Crystal record: Ca2MgSi3 (R-3m)

Ca2MgSi3 was derived from Ca2MgAl3 (R-3m) by replacing Al by Si.

Structure relaxed by r2SCAN in a DFT program. Relaxed separately: the hybrid HSE06.

Computing times, on virtual CPUs of a shared Intel Xeon server
Method | k-points | One run
r2SCAN | 8×8×8 | 45 s on 1 CPU
r2SCAN+D3(BJ)-ATM | 8×8×8 | 36 s on 1 CPU
HSE06 | 7×7×7 | 54 s on 4 CPUs
One run is the wall time to compute the 6-atom cell from scratch, at fixed geometry with those k-points, plus any analysis of its bands, orbitals and charges, which differs between methods.

A machine-learned potential finds that this structure, once disturbed, distorts and gains at least 26 meV per atom. The plasma energy is the unscreened one, from the bands' slopes on the Fermi surface, which was sampled on a fine grid of its own, and not on the k-mesh. It is not the plasmon's energy, which is shifted by transitions between bands. Among metals that have been measured, Drude fits to optical data mostly come within 10% of such values for simple and noble metals. They are up to about 40% lower for transition metals and their compounds, and lower still for strongly correlated ones. The mean over directions is a root mean square, and can be far from the value in any one direction: here the values in the basal plane and along c differ by a factor of up to 2.5. The product ρλ of resistivity and mean free path follows from the Fermi surface alone, which was sampled on a fine grid of its own, and not on the k-mesh. It assumes one mean free path λ for all electrons, and gives neither ρ nor λ by itself. The smaller it is, the less resistivity a thin film's or wire's surfaces add. As a guide to real films it is rough: among metals that have been measured, fits to resistivity against thickness match it for some, and are larger for most, at times tenfold. The mean over directions is a harmonic one, and can be far from the value in any one direction: here the values in the basal plane and along c differ by a factor of up to 4.7. HSE06 tends to make a metal's bands too wide and its moments too large, so a GGA is often nearer to measurement.

The crystal is trigonal (R-3m). Its primitive cell in extended XYZ format, in Å:
6
Lattice="2.8176 1.6268 4.3395 -2.8176 1.6268 4.3395 0 -3.2535 4.3395" pbc="T T T"
Mg 0 0 0
Si 0 -1.627 2.17
Si 1.409 0.813 2.17
Si -1.409 0.813 2.17
Ca 0 0 4.859
Ca 0 0 8.16

Property | r2SCAN | HSE06
Formation energy (eV/atom) | −0.293 | −0.265
Volume per atom (Å³) | 19.89 | 20.08
Drude plasma energy (mean over directions), in eV | 5.07 | n/a
Resistivity times mean free path, ρλ (mean over directions), in 10⁻¹⁶ Ω m² | 18.5 | n/a

It has no band gap in r2SCAN. It has none in HSE06 either.

At 0 K, PBEsol in a DFT program finds it unstable, with imaginary vibration at the zone centre (down to 192i cm⁻¹).